Relaxed structures: Sc2TaNbO8

Biaxial strain was applied to Sc2TaNbO8 in the (001) plane. Positive strain is tensile. The atoms and the rest of the lattice relaxed, so that the only stress is the imposed one.

Sc2TaNbO8 (I-4), unstable to distortion according to a learned potential, relaxed in r2SCAN:
{"group": "I-4", "cell": {"a": 4.995, "c": 10.486}, "sites": [["Nb", "2b", 0, 0, 0.5], ["O", "8g", 0.2016, 0.7558, 0.8418], ["O", "8g", 0.203, 0.2528, 0.408], ["Sc", "2a", 0, 0, 0], ["Sc", "2c", 0, 0.5, 0.25], ["Ta", "2d", 0, 0.5, 0.75]]}

Sc2TaNbO8 (I-4), -1% biaxial strain in the (001) plane, relaxed in r2SCAN:
{"group": "I-4", "cell": {"a": 4.945, "c": 10.549}, "sites": [["Nb", "2b", 0, 0, 0.5], ["O", "8g", 0.2049, 0.7556, 0.8417], ["O", "8g", 0.2063, 0.2525, 0.4082], ["Sc", "2a", 0, 0, 0], ["Sc", "2c", 0, 0.5, 0.25], ["Ta", "2d", 0, 0.5, 0.75]]}

Sc2TaNbO8 (I-4), -1% biaxial strain in the (001) plane, relaxed in PBEsol:
{"group": "I-4", "cell": {"a": 4.925, "c": 10.451}, "sites": [["Nb", "2b", 0, 0, 0.5], ["O", "8g", 0.2077, 0.7556, 0.8433], ["O", "8g", 0.2094, 0.2509, 0.4065], ["Sc", "2a", 0, 0, 0], ["Sc", "2c", 0, 0.5, 0.25], ["Ta", "2d", 0, 0.5, 0.75]]}

Sc2TaNbO8 (I-4), -2% biaxial strain in the (001) plane, relaxed in r2SCAN:
{"group": "I-4", "cell": {"a": 4.895, "c": 10.617}, "sites": [["Nb", "2b", 0, 0, 0.5], ["O", "8g", 0.2074, 0.7556, 0.8416], ["O", "8g", 0.2089, 0.2523, 0.4083], ["Sc", "2a", 0, 0, 0], ["Sc", "2c", 0, 0.5, 0.25], ["Ta", "2d", 0, 0.5, 0.75]]}

Sc2TaNbO8 (I-4), -2% biaxial strain in the (001) plane, relaxed in PBEsol:
{"group": "I-4", "cell": {"a": 4.876, "c": 10.515}, "sites": [["Nb", "2b", 0, 0, 0.5], ["O", "8g", 0.2101, 0.7557, 0.8433], ["O", "8g", 0.2119, 0.2508, 0.4065], ["Sc", "2a", 0, 0, 0], ["Sc", "2c", 0, 0.5, 0.25], ["Ta", "2d", 0, 0.5, 0.75]]}

Sc2TaNbO8 (I-4), -3% biaxial strain in the (001) plane, relaxed in r2SCAN:
{"group": "I-4", "cell": {"a": 4.845, "c": 10.692}, "sites": [["Nb", "2b", 0, 0, 0.5], ["O", "8g", 0.2094, 0.7558, 0.8415], ["O", "8g", 0.2109, 0.2523, 0.4083], ["Sc", "2a", 0, 0, 0], ["Sc", "2c", 0, 0.5, 0.25], ["Ta", "2d", 0, 0.5, 0.75]]}

Sc2TaNbO8 (I-4), -3% biaxial strain in the (001) plane, relaxed in PBEsol:
{"group": "I-4", "cell": {"a": 4.826, "c": 10.587}, "sites": [["Nb", "2b", 0, 0, 0.5], ["O", "8g", 0.212, 0.7558, 0.8433], ["O", "8g", 0.2138, 0.2508, 0.4065], ["Sc", "2a", 0, 0, 0], ["Sc", "2c", 0, 0.5, 0.25], ["Ta", "2d", 0, 0.5, 0.75]]}

Sc2TaNbO8 (I-4), -3% biaxial strain in the (001) plane, other dimensions held, relaxed in r2SCAN:
{"group": "I-4", "cell": {"a": 4.845, "c": 10.487}, "sites": [["Nb", "2b", 0, 0, 0.5], ["O", "8g", 0.2105, 0.755, 0.8437], ["O", "8g", 0.2122, 0.2511, 0.4061], ["Sc", "2a", 0, 0, 0], ["Sc", "2c", 0, 0.5, 0.25], ["Ta", "2d", 0, 0.5, 0.75]]}

Sc2TaNbO8 (I-4), -3% biaxial strain in the (001) plane, other dimensions held, relaxed in PBEsol:
{"group": "I-4", "cell": {"a": 4.826, "c": 10.392}, "sites": [["Nb", "2b", 0, 0, 0.5], ["O", "8g", 0.2136, 0.7549, 0.8455], ["O", "8g", 0.2154, 0.2494, 0.4043], ["Sc", "2a", 0, 0, 0], ["Sc", "2c", 0, 0.5, 0.25], ["Ta", "2d", 0, 0.5, 0.75]]}
